Relaxed structures: Ru3Si

In Ru3Si, every Ru atom was replaced by Co or Ni. Each began in the structure of Ru3Si, and the atoms and the lattice relaxed within its symmetry.

Ru3Si (Fm-3m), spin-polarized, unstable to distortion according to a learned potential, relaxed in PBEsol (GPAW):
{"group": "Fm-3m", "cell": {"a": 5.963}, "sites": [["Ru", "4a", 0, 0, 0], ["Ru", "8c", 0.25, 0.25, 0.25], ["Si", "4b", 0, 0, 0.5]]}

Ru3Si (Fm-3m), spin-polarized, unstable to distortion according to a learned potential, relaxed in LDA (our DFT code):
{"group": "Fm-3m", "cell": {"a": 5.921}, "sites": [["Ru", "4a", 0, 0, 0], ["Ru", "8c", 0.25, 0.25, 0.25], ["Si", "4b", 0, 0, 0.5]]}

Co3Si (Fm-3m), spin-polarized, relaxed in PBEsol (GPAW):
{"group": "Fm-3m", "cell": {"a": 5.524}, "sites": [["Co", "4a", 0, 0, 0], ["Co", "8c", 0.25, 0.25, 0.25], ["Si", "4b", 0, 0, 0.5]]}

Co3Si (Fm-3m), spin-polarized, relaxed in LDA (our DFT code):
{"group": "Fm-3m", "cell": {"a": 5.447}, "sites": [["Co", "4a", 0, 0, 0], ["Co", "8c", 0.25, 0.25, 0.25], ["Si", "4b", 0, 0, 0.5]]}

Ni3Si (Fm-3m), unstable to distortion according to a learned potential, relaxed in PBEsol (GPAW):
{"group": "Fm-3m", "cell": {"a": 5.518}, "sites": [["Ni", "4a", 0, 0, 0], ["Ni", "8c", 0.25, 0.25, 0.25], ["Si", "4b", 0, 0, 0.5]]}

Co3Si (Fm-3m), held on the lattice of Ru3Si, spin-polarized, relaxed in PBEsol (GPAW):
{"group": "Fm-3m", "cell": {"a": 5.963}, "sites": [["Co", "4a", 0, 0, 0], ["Co", "8c", 0.25, 0.25, 0.25], ["Si", "4b", 0, 0, 0.5]]}

Co3Si (Fm-3m), held on the lattice of Ru3Si, spin-polarized, relaxed in LDA (our DFT code):
{"group": "Fm-3m", "cell": {"a": 5.921}, "sites": [["Co", "4a", 0, 0, 0], ["Co", "8c", 0.25, 0.25, 0.25], ["Si", "4b", 0, 0, 0.5]]}

Co3Si (Fm-3m), held on the lattice of Ru3Si, spin-polarized, relaxed in r2SCAN (our DFT code):
{"group": "Fm-3m", "cell": {"a": 6.006}, "sites": [["Co", "4a", 0, 0, 0], ["Co", "8c", 0.25, 0.25, 0.25], ["Si", "4b", 0, 0, 0.5]]}
